Relaxed structures: ZnCrPO5

In ZnCrPO5, one Zn atom in 4 was replaced by Cu or Au. All runs used one cell of 32 atoms, in which the atoms and the lattice relaxed.

ZnCrPO5 (P-1), spin-polarized, relaxed in HSE06:
{"group": "P-1", "cell": {"a": 5.37, "b": 5.371, "c": 7.126, "alpha": 108.62, "beta": 108.62, "gamma": 95.32}, "sites": [["Cr", "1a", 0, 0, 0], ["Cr", "1b", 0, 0, 0.5], ["O", "2i", 0.0829, 0.9169, 0.7499], ["O", "2i", 0.2198, 0.7314, 0.4143], ["O", "2i", 0.2685, 0.7801, 0.0855], ["O", "2i", 0.2964, 0.3363, 0.143], ["O", "2i", 0.3364, 0.2963, 0.6431], ["P", "2i", 0.352, 0.6479, 0.2499], ["Zn", "2i", 0.3133, 0.6865, 0.75]]}

ZnCrPO5 (P-1), spin-polarized, relaxed in PBEsol:
{"group": "P-1", "cell": {"a": 5.353, "b": 5.353, "c": 7.087, "alpha": 108.57, "beta": 108.57, "gamma": 95.57}, "sites": [["Cr", "1a", 0, 0, 0], ["Cr", "1b", 0, 0, 0.5], ["O", "2i", 0.0816, 0.9184, 0.75], ["O", "2i", 0.2176, 0.731, 0.4163], ["O", "2i", 0.2688, 0.7822, 0.0836], ["O", "2i", 0.2971, 0.3331, 0.1414], ["O", "2i", 0.3332, 0.297, 0.6414], ["P", "2i", 0.3519, 0.648, 0.25], ["Zn", "2i", 0.3122, 0.6876, 0.75]]}

Cu substituting for Zn in ZnCrPO5 (P-1), 1 in 4, spin-polarized, relaxed in HSE06:
32
Lattice="7.1581 0.0374 0.0158 -0.2693 -3.9589 -6.3135 -0.228 3.9568 -6.3136" pbc="T T T"
O 0.452 -0.079 -12.01
Cr 2.247 -0.006 -11.112
O 4.047 0.15 -10.222
Zn 5.083 -1.447 -9.644
O 1.418 0.683 -9.526
P 4.951 1.213 -9.538
O 5.922 0.26 -8.798
O 4.121 2.063 -8.566
O 0.539 -1.927 -8.546
Cr 0.574 -0.002 -7.961
O 4.211 -2.058 -7.267
O 0.707 1.87 -7.221
O 2.417 -0.254 -7.145
Cu 2.938 1.547 -6.717
Zn 6.751 -2.449 -6.547
O -0.244 -0.666 -6.378
O 3.357 3.275 -6.365
P 3.413 -1.142 -6.339
P -0.155 2.774 -6.328
O 4.276 -0.061 -5.691
O 2.655 -1.988 -5.299
O 6.267 1.993 -5.255
Cr 6.053 0.03 -4.794
O 5.897 -1.885 -4.251
O 2.334 2.062 -4.242
O 0.711 0.14 -3.917
Zn 1.79 -1.453 -3.435
O 5.242 0.688 -3.197
P 1.624 1.191 -3.226
O 2.595 0.226 -2.5
Cr 4.408 0.017 -1.633
O 6.257 -0.261 -0.818

Cu substituting for Zn in ZnCrPO5 (P-1), 1 in 4, spin-polarized, relaxed in PBEsol (doubtful: this method may have relaxed the cell to another structure than the given one):
32
Lattice="7.1505 0.0013 -0.0028 -0.2328 -3.9556 -6.2438 -0.2314 3.9549 -6.2434" pbc="T T T"
O 0.511 -0.138 -11.914
Cr 2.278 -0.017 -11.032
O 4.062 0.134 -10.172
O 1.447 0.625 -9.491
P 5.015 1.186 -9.5
Zn 4.977 -1.489 -9.424
O 5.957 0.165 -8.777
O 4.23 2.082 -8.546
O 0.601 -1.947 -8.369
Cr 0.599 -0.002 -7.891
O 0.487 1.927 -7.394
O 4.13 -2.04 -7.348
O 2.393 -0.175 -7.05
Cu 3.34 1.488 -6.371
Zn 6.884 -2.456 -6.338
P 3.353 -1.167 -6.333
O -0.235 -0.609 -6.324
P -0.225 2.771 -6.324
O 3.317 3.304 -6.275
O 4.297 -0.149 -5.629
O 2.601 -2.049 -5.307
O 6.229 1.924 -5.253
Cr 6.076 0.005 -4.77
O 6.026 -1.945 -4.303
O 2.416 2.084 -4.11
O 0.72 0.14 -3.876
Zn 1.725 -1.488 -3.205
O 5.242 0.629 -3.198
P 1.639 1.184 -3.155
O 2.596 0.155 -2.451
Cr 4.405 -0.009 -1.642
O 6.166 -0.159 -0.732

Cu substituting for Zn in ZnCrPO5 (P-1), 1 in 4, spin-polarized, relaxed in r2SCAN (doubtful: this method may have relaxed the cell to another structure than the given one):
32
Lattice="7.1759 0.0043 -0.0088 -0.2301 -3.965 -6.2807 -0.2253 3.9638 -6.2801" pbc="T T T"
O 0.512 -0.145 -11.984
Cr 2.291 -0.018 -11.088
O 4.096 0.151 -10.241
P 5.039 1.191 -9.56
Zn 5.025 -1.477 -9.514
O 1.455 0.651 -9.534
O 5.975 0.18 -8.833
O 4.261 2.08 -8.602
O 0.626 -1.952 -8.437
Cr 0.6 0.004 -7.94
O 4.143 -2.038 -7.374
O 0.499 1.94 -7.411
O 2.418 -0.178 -7.084
Zn 6.914 -2.463 -6.38
P 3.369 -1.178 -6.369
O -0.23 -0.629 -6.365
Cu 3.341 1.449 -6.404
P -0.221 2.786 -6.359
O 3.345 3.249 -6.328
O 4.301 -0.149 -5.67
O 2.616 -2.043 -5.353
O 6.249 1.946 -5.307
Cr 6.108 0.012 -4.803
O 6.039 -1.949 -4.317
O 2.423 2.074 -4.137
O 0.737 0.152 -3.898
Zn 1.723 -1.481 -3.223
O 5.262 0.659 -3.22
P 1.653 1.186 -3.176
O 2.602 0.168 -2.467
Cr 4.427 -0.004 -1.664
O 6.197 -0.163 -0.748

Au substituting for Zn in ZnCrPO5 (P-1), 1 in 4, spin-polarized, relaxed in HSE06:
32
Lattice="7.0513 0.0697 -0.0011 -0.2691 -4.0426 -6.3519 -0.1923 3.967 -6.3065" pbc="T T T"
O 0.456 -0.125 -12.14
Cr 2.162 0.008 -11.165
O 3.987 0.095 -10.31
O 1.372 0.651 -9.66
P 4.826 1.235 -9.661
Zn 5.178 -1.473 -9.618
O 3.895 2.216 -8.935
O 5.753 0.373 -8.768
O 0.224 -1.975 -8.637
Cr 0.587 -0.064 -7.983
O 2.398 -0.656 -7.459
O 0.721 1.877 -7.385
O 4.347 -2.215 -7.258
Zn 6.457 -2.464 -6.505
P 3.326 -1.332 -6.485
O -0.166 -0.698 -6.391
P -0.086 2.738 -6.406
O 3.254 3.501 -6.317
Au 3.697 1.603 -6.133
O 4.219 -0.293 -5.754
O 2.58 -2.112 -5.396
O 6.385 1.971 -5.262
Cr 6.048 -0.003 -4.824
O 5.848 -1.965 -4.392
O 2.16 2.217 -4.105
O 0.74 0.071 -3.85
O 5.124 0.728 -3.295
P 1.482 1.258 -3.168
Zn 1.903 -1.473 -3.056
O 2.484 0.427 -2.326
Cr 4.34 0.063 -1.729
O 6.102 -0.327 -0.862

Au substituting for Zn in ZnCrPO5 (P-1), 1 in 4, spin-polarized, relaxed in PBEsol:
32
Lattice="6.9951 0.0859 0.0101 -0.2866 -4.0343 -6.3044 -0.1917 3.9592 -6.2603" pbc="T T T"
O 0.427 -0.093 -12.063
Cr 2.126 0.005 -11.078
O 3.955 0.089 -10.23
Zn 5.103 -1.46 -9.55
O 1.311 0.641 -9.553
P 4.777 1.253 -9.576
O 3.81 2.239 -8.88
O 0.149 -1.958 -8.56
O 5.69 0.404 -8.641
Cr 0.567 -0.049 -7.932
O 2.367 -0.657 -7.438
O 0.766 1.851 -7.312
O 4.334 -2.203 -7.2
Zn 6.394 -2.435 -6.469
P 3.284 -1.323 -6.429
P -0.078 2.729 -6.363
O -0.177 -0.659 -6.333
O 3.27 3.512 -6.325
Au 3.71 1.625 -6.088
O 4.175 -0.271 -5.682
O 2.527 -2.097 -5.334
O 6.35 1.986 -5.177
Cr 5.982 0.013 -4.774
O 5.816 -1.935 -4.358
O 2.134 2.209 -4.09
O 0.704 0.048 -3.813
O 5.071 0.718 -3.266
P 1.449 1.258 -3.141
Zn 1.873 -1.482 -3.006
O 2.444 0.428 -2.278
Cr 4.291 0.055 -1.69
O 6.068 -0.332 -0.911

Au substituting for Zn in ZnCrPO5 (P-1), 1 in 4, spin-polarized, relaxed in r2SCAN:
32
Lattice="6.9947 0.083 0.0061 -0.2809 -4.0609 -6.3478 -0.1897 3.9647 -6.2901" pbc="T T T"
O 0.425 -0.13 -12.132
Cr 2.127 -0.003 -11.145
O 3.96 0.084 -10.289
Zn 5.117 -1.478 -9.581
O 1.33 0.651 -9.646
P 4.773 1.242 -9.626
O 3.808 2.224 -8.935
O 5.677 0.402 -8.688
O 0.153 -1.979 -8.638
Cr 0.576 -0.07 -7.972
O 2.4 -0.682 -7.501
O 0.774 1.865 -7.358
O 4.348 -2.234 -7.235
Zn 6.402 -2.464 -6.498
P 3.3 -1.349 -6.488
O -0.143 -0.713 -6.368
P -0.074 2.725 -6.406
O 3.245 3.491 -6.309
Au 3.683 1.598 -6.113
O 4.177 -0.307 -5.737
O 2.531 -2.123 -5.413
O 6.347 1.977 -5.246
Cr 5.995 0.001 -4.808
O 5.811 -1.961 -4.366
O 2.14 2.218 -4.089
O 0.734 0.059 -3.83
O 5.052 0.744 -3.3
P 1.454 1.267 -3.148
Zn 1.866 -1.475 -3.018
O 2.434 0.459 -2.262
Cr 4.296 0.06 -1.721
O 6.069 -0.358 -0.918
